Ti5AlI2 (I4/mmm)

The starting structure is that of Pd5AlI2 (I4/mmm), with Pd replaced by Ti.

The geometry is from PBE+D3(BJ) (VASP, 450 eV cutoff) under symmetry constraints.

Computing times, on virtual CPUs of a shared server
Method | k-points | One run
PBE+D3(BJ) (VASP) | 10×10×10 | 3.6 min on 2 CPUs
One run is the wall time to compute the 8-atom cell from scratch, at fixed geometry with those k-points, plus any analysis of its bands, orbitals and charges, which differs between methods.

The density of states is a broadened average over interpolated bands, and can be 20% or more from the value at the Fermi level itself. The formation energy's elemental references include the I2 molecule. The k-mesh alone can make changes of about 3% in the density of states, so its trend here is hardly resolved.

data_Ti5AlI2
_symmetry_space_group_name_H-M 'I4/mmm'
_symmetry_Int_Tables_number 139
_cell_length_a 3.912
_cell_length_b 3.912
_cell_length_c 22.012
_cell_angle_alpha 90
_cell_angle_beta 90
_cell_angle_gamma 90
loop_
_atom_site_label
_atom_site_fract_x
_atom_site_fract_y
_atom_site_fract_z
Al1 0 0 0.5
Ti1 0 0.5 0.0917
Ti2 0 0 0
I1 0 0 0.1872

Formation energy (eV/atom): PBE+D3(BJ) gives −0.419
Volume per atom (Å³): PBE+D3(BJ) gives 21.06
Density of states at E_F (states/eV per atom): PBE+D3(BJ) gives 1.01

It has no band gap in PBE+D3(BJ), and the states at the Fermi level are mainly Ti d.